Relaxed structures: V6Pd2CuAu

A uniaxial stress strained V6Pd2CuAu along [001]. Positive strain is tensile. Indices refer to the conventional cell of the ordered crystal (Amm2). On the tetragonal axes of the simpler crystal in which Au and Cu aren't told apart, [001] is of the type <001>. The atoms and the rest of the lattice relaxed, so that the only stress is the imposed one.

V6Pd2CuAu (Amm2), relaxed in PBEsol (our DFT code):
{"group": "Amm2", "cell": {"a": 4.236, "b": 4.24, "c": 15.088}, "sites": [["Au", "2a", 0, 0, 0.5963], ["Cu", "2b", 0.5, 0, 0.0986], ["Pd", "2a", 0, 0, 0.2121], ["Pd", "2b", 0.5, 0, 0.7126], ["V", "2a", 0, 0, 0.404], ["V", "2a", 0, 0, 0.8112], ["V", "2a", 0, 0, 0.9957], ["V", "2b", 0.5, 0, 0.3119], ["V", "2b", 0.5, 0, 0.4956], ["V", "2b", 0.5, 0, 0.9067]]}

V6Pd2CuAu (Amm2), relaxed in vdW-DF3-opt2 (Quantum ESPRESSO):
{"group": "Amm2", "cell": {"a": 4.25, "b": 4.252, "c": 15.244}, "sites": [["Au", "2a", 0, 0, 0.596], ["Cu", "2b", 0.5, 0, 0.0979], ["Pd", "2a", 0, 0, 0.2127], ["Pd", "2b", 0.5, 0, 0.7131], ["V", "2a", 0, 0, 0.404], ["V", "2a", 0, 0, 0.8121], ["V", "2a", 0, 0, 0.9948], ["V", "2b", 0.5, 0, 0.3127], ["V", "2b", 0.5, 0, 0.4947], ["V", "2b", 0.5, 0, 0.9067]]}

V6Pd2CuAu (Amm2), relaxed in rev-vdW-DF2 (CP2K):
{"group": "Amm2", "cell": {"a": 4.269, "b": 4.271, "c": 15.317}, "sites": [["Au", "2a", 0, 0, 0.5959], ["Cu", "2b", 0.5, 0, 0.0979], ["Pd", "2a", 0, 0, 0.2127], ["Pd", "2b", 0.5, 0, 0.7132], ["V", "2a", 0, 0, 0.404], ["V", "2a", 0, 0, 0.8121], ["V", "2a", 0, 0, 0.9948], ["V", "2b", 0.5, 0, 0.3126], ["V", "2b", 0.5, 0, 0.4948], ["V", "2b", 0.5, 0, 0.9065]]}

V6Pd2CuAu (Amm2), -1% uniaxial strain along [001], relaxed in r2SCAN (our DFT code):
{"group": "Amm2", "cell": {"a": 4.286, "b": 4.289, "c": 15.015}, "sites": [["Au", "2a", 0, 0, 0.5967], ["Cu", "2b", 0.5, 0, 0.099], ["Pd", "2a", 0, 0, 0.2118], ["Pd", "2b", 0.5, 0, 0.7126], ["V", "2a", 0, 0, 0.404], ["V", "2a", 0, 0, 0.8099], ["V", "2a", 0, 0, 0.9964], ["V", "2b", 0.5, 0, 0.3108], ["V", "2b", 0.5, 0, 0.4963], ["V", "2b", 0.5, 0, 0.9072]]}

V6Pd2CuAu (Amm2), -1% uniaxial strain along [001], relaxed in PBEsol (our DFT code):
{"group": "Amm2", "cell": {"a": 4.255, "b": 4.258, "c": 14.937}, "sites": [["Au", "2a", 0, 0, 0.5966], ["Cu", "2b", 0.5, 0, 0.099], ["Pd", "2a", 0, 0, 0.2116], ["Pd", "2b", 0.5, 0, 0.7123], ["V", "2a", 0, 0, 0.404], ["V", "2a", 0, 0, 0.8106], ["V", "2a", 0, 0, 0.9962], ["V", "2b", 0.5, 0, 0.3113], ["V", "2b", 0.5, 0, 0.4961], ["V", "2b", 0.5, 0, 0.907]]}

V6Pd2CuAu (Amm2), -1% uniaxial strain along [001], relaxed in HSE06 (our DFT code):
{"group": "Amm2", "cell": {"a": 4.249, "b": 4.254, "c": 15.163}, "sites": [["Au", "2a", 0, 0, 0.5959], ["Cu", "2b", 0.5, 0, 0.0995], ["Pd", "2a", 0, 0, 0.2134], ["Pd", "2b", 0.5, 0, 0.7139], ["V", "2a", 0, 0, 0.404], ["V", "2a", 0, 0, 0.8113], ["V", "2a", 0, 0, 0.9938], ["V", "2b", 0.5, 0, 0.3124], ["V", "2b", 0.5, 0, 0.4936], ["V", "2b", 0.5, 0, 0.907]]}

V6Pd2CuAu (Amm2), -2% uniaxial strain along [001], relaxed in r2SCAN (our DFT code):
{"group": "Amm2", "cell": {"a": 4.304, "b": 4.307, "c": 14.864}, "sites": [["Au", "2a", 0, 0, 0.597], ["Cu", "2b", 0.5, 0, 0.0994], ["Pd", "2a", 0, 0, 0.2112], ["Pd", "2b", 0.5, 0, 0.7123], ["V", "2a", 0, 0, 0.404], ["V", "2a", 0, 0, 0.8093], ["V", "2a", 0, 0, 0.997], ["V", "2b", 0.5, 0, 0.3102], ["V", "2b", 0.5, 0, 0.4969], ["V", "2b", 0.5, 0, 0.9074]]}

V6Pd2CuAu (Amm2), -2% uniaxial strain along [001], relaxed in PBEsol (our DFT code):
{"group": "Amm2", "cell": {"a": 4.274, "b": 4.276, "c": 14.786}, "sites": [["Au", "2a", 0, 0, 0.597], ["Cu", "2b", 0.5, 0, 0.0994], ["Pd", "2a", 0, 0, 0.2111], ["Pd", "2b", 0.5, 0, 0.7119], ["V", "2a", 0, 0, 0.404], ["V", "2a", 0, 0, 0.8099], ["V", "2a", 0, 0, 0.9967], ["V", "2b", 0.5, 0, 0.3107], ["V", "2b", 0.5, 0, 0.4967], ["V", "2b", 0.5, 0, 0.9072]]}

V6Pd2CuAu (Amm2), -2% uniaxial strain along [001], relaxed in HSE06 (our DFT code):
{"group": "Amm2", "cell": {"a": 4.267, "b": 4.27, "c": 15.01}, "sites": [["Au", "2a", 0, 0, 0.5963], ["Cu", "2b", 0.5, 0, 0.0998], ["Pd", "2a", 0, 0, 0.2128], ["Pd", "2b", 0.5, 0, 0.7136], ["V", "2a", 0, 0, 0.404], ["V", "2a", 0, 0, 0.8105], ["V", "2a", 0, 0, 0.9944], ["V", "2b", 0.5, 0, 0.3116], ["V", "2b", 0.5, 0, 0.4942], ["V", "2b", 0.5, 0, 0.9073]]}

V6Pd2CuAu (Amm2), -3% uniaxial strain along [001], relaxed in r2SCAN (our DFT code):
{"group": "Amm2", "cell": {"a": 4.321, "b": 4.326, "c": 14.712}, "sites": [["Au", "2a", 0, 0, 0.5974], ["Cu", "2b", 0.5, 0, 0.0998], ["Pd", "2a", 0, 0, 0.2106], ["Pd", "2b", 0.5, 0, 0.7119], ["V", "2a", 0, 0, 0.4039], ["V", "2a", 0, 0, 0.8087], ["V", "2a", 0, 0, 0.9975], ["V", "2b", 0.5, 0, 0.3096], ["V", "2b", 0.5, 0, 0.4974], ["V", "2b", 0.5, 0, 0.9077]]}

V6Pd2CuAu (Amm2), -3% uniaxial strain along [001], relaxed in PBEsol (our DFT code):
{"group": "Amm2", "cell": {"a": 4.292, "b": 4.295, "c": 14.636}, "sites": [["Au", "2a", 0, 0, 0.5974], ["Cu", "2b", 0.5, 0, 0.0998], ["Pd", "2a", 0, 0, 0.2105], ["Pd", "2b", 0.5, 0, 0.7116], ["V", "2a", 0, 0, 0.404], ["V", "2a", 0, 0, 0.8093], ["V", "2a", 0, 0, 0.9972], ["V", "2b", 0.5, 0, 0.3101], ["V", "2b", 0.5, 0, 0.4972], ["V", "2b", 0.5, 0, 0.9075]]}

V6Pd2CuAu (Amm2), -3% uniaxial strain along [001], relaxed in vdW-DF3-opt2 (Quantum ESPRESSO):
{"group": "Amm2", "cell": {"a": 4.303, "b": 4.307, "c": 14.788}, "sites": [["Au", "2a", 0, 0, 0.5969], ["Cu", "2b", 0.5, 0, 0.099], ["Pd", "2a", 0, 0, 0.2111], ["Pd", "2b", 0.5, 0, 0.7121], ["V", "2a", 0, 0, 0.404], ["V", "2a", 0, 0, 0.8102], ["V", "2a", 0, 0, 0.9965], ["V", "2b", 0.5, 0, 0.3109], ["V", "2b", 0.5, 0, 0.4964], ["V", "2b", 0.5, 0, 0.9074]]}

V6Pd2CuAu (Amm2), -3% uniaxial strain along [001], relaxed in r2SCAN+SOC (our DFT code):
{"group": "Amm2", "cell": {"a": 4.321, "b": 4.326, "c": 14.692}, "sites": [["Au", "2a", 0, 0, 0.5972], ["Cu", "2b", 0.5, 0, 0.0999], ["Pd", "2a", 0, 0, 0.2103], ["Pd", "2b", 0.5, 0, 0.7117], ["V", "2a", 0, 0, 0.4039], ["V", "2a", 0, 0, 0.8086], ["V", "2a", 0, 0, 0.9979], ["V", "2b", 0.5, 0, 0.3095], ["V", "2b", 0.5, 0, 0.4978], ["V", "2b", 0.5, 0, 0.9078]]}

V6Pd2CuAu (Amm2), -3% uniaxial strain along [001], relaxed in HSE06 (our DFT code):
{"group": "Amm2", "cell": {"a": 4.285, "b": 4.288, "c": 14.857}, "sites": [["Au", "2a", 0, 0, 0.5967], ["Cu", "2b", 0.5, 0, 0.1002], ["Pd", "2a", 0, 0, 0.2122], ["Pd", "2b", 0.5, 0, 0.7134], ["V", "2a", 0, 0, 0.404], ["V", "2a", 0, 0, 0.8097], ["V", "2a", 0, 0, 0.995], ["V", "2b", 0.5, 0, 0.3109], ["V", "2b", 0.5, 0, 0.4949], ["V", "2b", 0.5, 0, 0.9076]]}

V6Pd2CuAu (Amm2), -3% uniaxial strain along [001], relaxed in rev-vdW-DF2 (CP2K):
{"group": "Amm2", "cell": {"a": 4.323, "b": 4.326, "c": 14.858}, "sites": [["Au", "2a", 0, 0, 0.5968], ["Cu", "2b", 0.5, 0, 0.0993], ["Pd", "2a", 0, 0, 0.2111], ["Pd", "2b", 0.5, 0, 0.7121], ["V", "2a", 0, 0, 0.404], ["V", "2a", 0, 0, 0.8102], ["V", "2a", 0, 0, 0.9965], ["V", "2b", 0.5, 0, 0.3109], ["V", "2b", 0.5, 0, 0.4965], ["V", "2b", 0.5, 0, 0.9072]]}

V6Pd2CuAu (Amm2), -3% uniaxial strain along [001], other dimensions held, relaxed in r2SCAN (our DFT code):
{"group": "Amm2", "cell": {"a": 4.268, "b": 4.272, "c": 14.712}, "sites": [["Au", "2a", 0, 0, 0.5971], ["Cu", "2b", 0.5, 0, 0.0996], ["Pd", "2a", 0, 0, 0.2107], ["Pd", "2b", 0.5, 0, 0.7117], ["V", "2a", 0, 0, 0.4039], ["V", "2a", 0, 0, 0.8094], ["V", "2a", 0, 0, 0.9973], ["V", "2b", 0.5, 0, 0.3102], ["V", "2b", 0.5, 0, 0.4972], ["V", "2b", 0.5, 0, 0.9075]]}

V6Pd2CuAu (Amm2), -3% uniaxial strain along [001], other dimensions held, relaxed in PBEsol (our DFT code):
{"group": "Amm2", "cell": {"a": 4.236, "b": 4.24, "c": 14.636}, "sites": [["Au", "2a", 0, 0, 0.5971], ["Cu", "2b", 0.5, 0, 0.0996], ["Pd", "2a", 0, 0, 0.2106], ["Pd", "2b", 0.5, 0, 0.7115], ["V", "2a", 0, 0, 0.404], ["V", "2a", 0, 0, 0.81], ["V", "2a", 0, 0, 0.997], ["V", "2b", 0.5, 0, 0.3107], ["V", "2b", 0.5, 0, 0.4969], ["V", "2b", 0.5, 0, 0.9073]]}

V6Pd2CuAu (Amm2), -3% uniaxial strain along [001], other dimensions held, relaxed in HSE06 (our DFT code):
{"group": "Amm2", "cell": {"a": 4.233, "b": 4.237, "c": 14.857}, "sites": [["Au", "2a", 0, 0, 0.5964], ["Cu", "2b", 0.5, 0, 0.0999], ["Pd", "2a", 0, 0, 0.2121], ["Pd", "2b", 0.5, 0, 0.713], ["V", "2a", 0, 0, 0.404], ["V", "2a", 0, 0, 0.8105], ["V", "2a", 0, 0, 0.9949], ["V", "2b", 0.5, 0, 0.3115], ["V", "2b", 0.5, 0, 0.4948], ["V", "2b", 0.5, 0, 0.9073]]}
